Relaxed structures: GaAl

Films of GaAl with (10-10) faces were cut to different thicknesses. Each has the bulk's composition, and bare surfaces. Indices refer to the conventional cell of the ordered crystal (R-3m). On the cubic axes of the simpler crystal in which Al and Ga aren't told apart, (10-10) is of the type {211}. The in-plane lattice was held at the bulk's, and all atoms relaxed.

The (10-10) surface of GaAl (R-3m), 5.0 Å film, relaxed in PBE (GPAW):
12
Lattice="2.9136 0 0 0 14.3876 0 0 0 17.2053" pbc="T T F"
Ga 1.457 2.19 7.069
Al 1.457 13.947 7.176
Al 0 4.482 7.407
Ga 0 11.644 7.357
Ga 1.457 6.776 7.473
Al 1.457 9.351 7.725
Al 0 0.241 9.48
Ga 0 2.816 9.733
Al 1.457 5.11 9.798
Ga 1.457 12.335 9.848
Al 0 10.032 10.029
Ga 0 7.402 10.136

The (10-10) surface of GaAl (R-3m), 6.7 Å film, relaxed in PBE (GPAW):
16
Lattice="2.9136 0 0 0 14.3876 0 0 0 18.8875" pbc="T T F"
Ga 1.457 2.359 6.56
Al 1.457 9.583 6.614
Ga 0 12.079 7.163
Al 0 4.663 7.481
Ga 1.457 7.081 7.995
Al 1.457 0.015 8.166
Al 0 9.55 9.014
Ga 0 2.383 9.177
Ga 1.457 12.005 9.711
Al 1.457 4.838 9.873
Al 0 14.373 10.721
Ga 0 7.306 10.893
Al 1.457 9.725 11.407
Ga 1.457 2.309 11.724
Al 0 4.805 12.274
Ga 0 12.028 12.328

The (10-10) surface of GaAl (R-3m), 8.4 Å film, relaxed in PBE (GPAW):
20
Lattice="2.9136 0 0 0 14.3876 0 0 0 20.5696" pbc="T T F"
Ga 1.457 2.23 6.521
Al 1.457 9.55 6.73
Ga 0 11.947 7.437
Al 0 4.54 7.495
Ga 1.457 6.988 7.809
Al 1.457 14.272 8.165
Ga 0 2.284 9.08
Al 0 9.606 9.111
Al 1.457 4.804 9.918
Ga 1.457 12 10.095
Ga 0 7.184 10.475
Al 0 14.38 10.651
Ga 1.457 2.512 11.49
Al 1.457 9.578 11.459
Al 0 4.912 12.405
Ga 0 12.195 12.761
Al 1.457 0.256 13.074
Ga 1.457 7.236 13.132
Al 0 9.634 13.84
Ga 0 2.566 14.049

The (10-10) surface of GaAl (R-3m), 10.1 Å film, relaxed in PBE (GPAW):
24
Lattice="2.9136 0 0 0 14.3876 0 0 0 22.2518" pbc="T T F"
Ga 1.457 2.126 6.543
Al 1.457 9.351 6.887
Ga 0 11.858 7.179
Al 0 4.358 7.523
Ga 1.457 6.76 7.798
Al 1.457 14.198 8.057
Ga 0 2.171 9.169
Al 0 9.535 9.229
Ga 1.457 11.924 9.789
Al 1.457 4.652 9.918
Ga 0 7.122 10.513
Al 0 14.267 10.625
Al 1.457 9.712 11.627
Ga 1.457 2.469 11.739
Al 0 4.94 12.333
Ga 0 12.055 12.463
Al 1.457 0.057 13.023
Ga 1.457 7.42 13.083
Al 0 9.781 14.195
Ga 0 2.832 14.454
Al 1.457 5.234 14.728
Ga 1.457 12.121 15.073
Al 0 0.241 15.365
Ga 0 7.466 15.709
